Relaxed structures: LiIrF6

One point defect at a time was put into LiIrF6: Ir vacancy; Li-on-Ir antisite. The perfect cell has 32 atoms. Its lattice was held, and the atoms relaxed.

LiIrF6 (R-3), spin-polarized, relaxed in r2SCAN:
{"group": "R-3", "cell": {"a": 4.983, "c": 13.607}, "sites": [["F", "18f", 0.0124, 0.3733, 0.2475], ["Ir", "3b", 0, 0, 0.5], ["Li", "3a", 0, 0, 0]]}

LiIrF6 (R-3), spin-polarized, relaxed in r2SCAN+rVV10:
{"group": "R-3", "cell": {"a": 4.87, "c": 13.547}, "sites": [["F", "18f", 0.0106, 0.3602, 0.2479], ["Ir", "3b", 0, 0, 0.5], ["Li", "3a", 0, 0, 0]]}

A neutral Ir vacancy in LiIrF6 (R-3), 32-atom cell, spin-polarized, relaxed in r2SCAN:
{"group": "R-3", "cell": {"a": 9.967, "c": 13.607}, "sites": [["F", "18f", 0.0005, 0.8254, 0.5864], ["F", "18f", 0.0105, 0.1826, 0.7547], ["F", "18f", 0.0106, 0.6899, 0.7515], ["F", "18f", 0.0193, 0.8452, 0.9149], ["Ir", "9d", 0, 0.5, 0.5], ["Li", "3a", 0, 0, 0], ["Li", "9e", 0, 0.5, 0]]}

A neutral Ir vacancy in LiIrF6 (R-3), 32-atom cell, spin-polarized, relaxed in PBEsol (doubtful):
{"group": "R-3", "cell": {"a": 10.322, "c": 13.549}, "sites": [["F", "18f", 0.0059, 0.3209, 0.221], ["F", "18f", 0.01, 0.7832, 0.6097], ["F", "18f", 0.0335, 0.19, 0.7463], ["F", "18f", 0.0489, 0.8687, 0.9218], ["Ir", "9d", 0, 0.5, 0.5], ["Li", "3a", 0, 0, 0], ["Li", "9e", 0, 0.5, 0]]}

A neutral Ir vacancy in LiIrF6 (R-3), 32-atom cell, spin-polarized, relaxed in r2SCAN+rVV10:
{"group": "R-3", "cell": {"a": 9.74, "c": 13.547}, "sites": [["F", "18f", 0.0034, 0.831, 0.5826], ["F", "18f", 0.0073, 0.1777, 0.7544], ["F", "18f", 0.0079, 0.6549, 0.4158], ["F", "18f", 0.0116, 0.8395, 0.9143], ["Ir", "9d", 0, 0.5, 0.5], ["Li", "3a", 0, 0, 0], ["Li", "9e", 0, 0.5, 0]]}

A neutral Li-on-Ir antisite in LiIrF6 (R-3), 32-atom cell, spin-polarized, relaxed in r2SCAN:
{"group": "R3", "cell": {"a": 9.967, "c": 13.607}, "sites": [["F", "9b", 0.0011, 0.8162, 0.2451], ["F", "9b", 0.0011, 0.8323, 0.9115], ["F", "9b", 0.0169, 0.668, 0.4148], ["F", "9b", 0.019, 0.1815, 0.7528], ["F", "9b", 0.0368, 0.3343, 0.9175], ["F", "9b", 0.1623, 0.4823, 0.0962], ["F", "9b", 0.1759, 0.0314, 0.0868], ["F", "9b", 0.1899, 0.11, 0.5599], ["Ir", "9b", 0.0031, 0.5154, 0.499], ["Li", "3a", 0, 0, 0.4883], ["Li", "3a", 0, 0, 0.998], ["Li", "9b", 0.0027, 0.4796, 0.0013]]}

A neutral Li-on-Ir antisite in LiIrF6 (R-3), 32-atom cell, spin-polarized, relaxed in PBEsol:
{"group": "R3", "cell": {"a": 10.322, "c": 13.549}, "sites": [["F", "9b", 0.0047, 0.8384, 0.9118], ["F", "9b", 0.0055, 0.8003, 0.2443], ["F", "9b", 0.0225, 0.1888, 0.7544], ["F", "9b", 0.0284, 0.6742, 0.4153], ["F", "9b", 0.0487, 0.3405, 0.9186], ["F", "9b", 0.1608, 0.4889, 0.0922], ["F", "9b", 0.1804, 0.0467, 0.0883], ["F", "9b", 0.1851, 0.0867, 0.5597], ["Ir", "9b", 0.0069, 0.522, 0.4997], ["Li", "3a", 0, 0, 0.0009], ["Li", "3a", 0, 0, 0.4864], ["Li", "9b", 0.1392, 0.3348, 0.3337]]}

A neutral Li-on-Ir antisite in LiIrF6 (R-3), 32-atom cell, spin-polarized, relaxed in r2SCAN+rVV10:
{"group": "R3", "cell": {"a": 9.74, "c": 13.547}, "sites": [["F", "9b", 0.0022, 0.6791, 0.7464], ["F", "9b", 0.0029, 0.3659, 0.585], ["F", "9b", 0.0161, 0.1776, 0.7518], ["F", "9b", 0.1581, 0.6673, 0.9123], ["F", "9b", 0.1643, 0.6687, 0.5776], ["F", "9b", 0.1646, 0.4791, 0.0976], ["F", "9b", 0.1725, 0.0221, 0.0861], ["F", "9b", 0.1922, 0.1219, 0.5606], ["Ir", "9b", 0.0012, 0.5117, 0.4986], ["Li", "3a", 0, 0, 0.4901], ["Li", "3a", 0, 0, 0.9963], ["Li", "9b", 0.0062, 0.4849, 0.0024]]}
